Crystal record: Al7P3Sb3As (P1)

This crystal was derived from Al7P3As4 (C2; itself made from AlAs by substitution) by replacing 75% of the As by Sb in an ordered pattern.

PBE: plane-wave DFT (Quantum ESPRESSO), gave the structure
HSE06@PBE: hybrid DFT (GPAW), at the PBE geometry
PET-OMat-S: machine-learned potential, relaxed for itself

Computing times, on virtual CPUs of a shared server
Method | k-points | One run
PBE (Quantum ESPRESSO) | 5×5×3 | 2.8 min on 8 CPUs
HSE06@PBE (GPAW) | 3×3×2 | not given
PET-OMat-S | n/a | under 1 s on 1 CPU
One run is the wall time to compute the 14-atom cell from scratch, at fixed geometry with those k-points, plus any analysis of its bands, orbitals and charges, which differs between methods.

The formation energy's elemental references include orthorhombic P.

Band gap (eV): PBE gives 1.23, HSE06@PBE gives 1.80
Formation energy (eV/atom): PBE gives −0.384, PET-OMat-S gives −0.372
Volume per atom (Å³): PBE gives 24.79, PET-OMat-S gives 24.80
Bulk modulus (GPa): PET-OMat-S gives 64
Harmonic-mean hole mass (m_e): PBE gives 0.30

In PBE the gap is indirect; the valence edge is mainly Sb p and P p.

At 0 K, PET-OMat-S finds no imaginary vibration in a supercell of 56 atoms. Its PBE energy of mixing from Al7P3As4 and Al7P3Sb4 in the C2 structure is +5 meV/atom.

The crystal is triclinic (P1). Its primitive cell in extended XYZ format, in Å:
14
Lattice="-2.9223 6.5036 0.0153 2.9218 6.5034 0.0155 -0.0003 -1.3273 -9.1347" pbc="T T T"
Al -1.213 9.624 -3.366
Al -1.482 5.844 -4.547
Al -1.237 2.043 -5.625
Al 1.887 4.529 -7.163
Al -1.25 7.009 -8.649
Al -1.434 4.593 -0.62
Al 1.795 7.237 -1.893
P 0.204 10.388 -5.171
P -2.717 6.513 -0.006
P 0.206 1.292 -3.847
Sb 0.215 6.497 -6.493
Sb 0.215 2.561 -7.792
Sb 0.212 5.199 -2.607
As 0.211 9.093 -1.38